Relaxed structures: Au3Sn4

In Au3Sn4, every Au atom was replaced by Ge or In. Each began in the structure of Au3Sn4, and the atoms and the lattice relaxed within its symmetry.

Au3Sn4 (C2/m), relaxed in r2SCAN (VASP):
{"group": "C2/m", "cell": {"a": 7.881, "b": 4.55, "c": 9.749, "beta": 105.79}, "sites": [["Au", "2a", 0, 0, 0], ["Au", "4i", 0.1001, 0, 0.3008], ["Sn", "4i", 0.122, 0.5, 0.867], ["Sn", "4i", 0.2019, 0, 0.606]]}

Ge3Sn4 (P-3m1), relaxed in PBEsol (VASP):
{"group": "P-3m1", "cell": {"a": 4.115, "c": 11.583}, "sites": [["Ge", "1a", 0, 0, 0], ["Ge", "2c", 0, 0, 0.2824], ["Sn", "2d", "1/3", "2/3", 0.1411], ["Sn", "2d", "1/3", "2/3", 0.5852]]}

Ge3Sn4 (started in P-3m1), relaxed in r2SCAN (VASP):
{"group": "C2/m", "cell": {"a": 7.168, "b": 4.139, "c": 11.676, "beta": 90.01}, "sites": [["Ge", "2a", 0, 0, 0], ["Ge", "4i", 0.0001, 0, 0.7167], ["Sn", "4i", 0.1666, 0.5, 0.1407], ["Sn", "4i", 0.1667, 0.5, 0.5867]]}

In3Sn4 (C2/m), held on the lattice of Au3Sn4, relaxed in PBEsol (VASP):
{"group": "C2/m", "cell": {"a": 7.832, "b": 4.526, "c": 9.649, "beta": 105.8}, "sites": [["In", "2a", 0, 0, 0], ["In", "4i", 0.1072, 0, 0.2979], ["Sn", "4i", 0.1181, 0.5, 0.863], ["Sn", "4i", 0.1956, 0, 0.6074]]}

In3Sn4 (C2/m), held on the lattice of Au3Sn4, relaxed in r2SCAN (VASP):
{"group": "C2/m", "cell": {"a": 7.881, "b": 4.55, "c": 9.747, "beta": 105.78}, "sites": [["In", "2a", 0, 0, 0], ["In", "4i", 0.1082, 0, 0.2973], ["Sn", "4i", 0.1179, 0.5, 0.8627], ["Sn", "4i", 0.1938, 0, 0.6058]]}
